YRhPdZn (F-43m)

The starting structure is a calculated one from the Alexandria database (agm001318516).

Method
r2SCAN: meta-GGA DFT (our DFT code), gave the structure
HSE06: hybrid DFT (our DFT code), relaxed for itself
PBEsol: plane-wave DFT (our DFT code), relaxed for itself
SevenNet-0: machine-learned potential, relaxed for itself

Computing times, on virtual CPUs of a shared AMD EPYC server
Method | k-points | One run
r2SCAN (our DFT code) | 10×10×10 | 29 s on 1 CPU
r2SCAN (VASP) | 10×10×10 | not given
PBEsol (our DFT code) | 10×10×10 | 19 s on 1 CPU
OFR2 (VASP) | 10×10×10 | not given
r2SCAN+D3(BJ) (our DFT code) | 10×10×10 | 16 s on 1 CPU
HSE06 (our DFT code) | 8×8×8 | 32 s on 4 CPUs
SevenNet-0 | n/a | under 1 s on 1 CPU
PBEsol+DMFT (w2dynamics) | 16×16×16 | not given
One run is the wall time to compute the 4-atom cell from scratch, at fixed geometry with those k-points, plus any analysis of its bands, orbitals and charges, which differs between methods. DMFT's k-points and times are for primitive cells, which can have fewer atoms, and one run covers its bands and all the iterations of its loop.

The Fermi velocity is from interpolated bands, which at times puts it 10 to 20% too low. HSE06 tends to make a metal's bands too wide and its moments too large, so a GGA is often nearer to measurement. The density of states is a broadened average over interpolated bands, and can be 20% or more from the value at the Fermi level itself.

Structure
Cubic, F-43m (No. 216), with a = 6.475 Å
Zn 4b (0, 0, 1/2)
Y 4a (0, 0, 0)
Rh 4c (1/4, 1/4, 1/4)
Pd 4d (1/4, 1/4, 3/4)

Properties
Formation energy (eV/atom): r2SCAN gives −0.704, HSE06 gives −0.854, PBEsol gives −0.652, SevenNet-0 gives −0.697
Volume per atom (Å³): r2SCAN gives 16.96, HSE06 gives 17.08, PBEsol gives 16.55, SevenNet-0 gives 17.55
Bulk modulus (GPa): SevenNet-0 gives 115
Density of states at E_F (states/eV per atom): r2SCAN gives 0.51, HSE06 gives 0.42, PBEsol gives 0.52
Highest phonon at Γ (cm⁻¹): HSE06 gives 189, PBEsol gives 194, SevenNet-0 gives 152
Mean Fermi velocity (10⁵ m/s): r2SCAN gives 4.4, HSE06 gives 5.0, PBEsol gives 4.3

It has no band gap in r2SCAN. It has none in HSE06 either. Dynamical mean-field theory (PBEsol+DMFT in w2dynamics; U = 5.1 eV and J = 0.7 eV on Pd d; U = 4.5 eV and J = 0.67 eV on Rh d) describes the paramagnet at 600 K. Such results depend on U and J. The paramagnet is a Fermi liquid. It has a mass enhancement of 1.0 and no large unscreened d moment.

Stability
At 0 K, SevenNet-0 finds no imaginary vibration in a supercell of 32 atoms.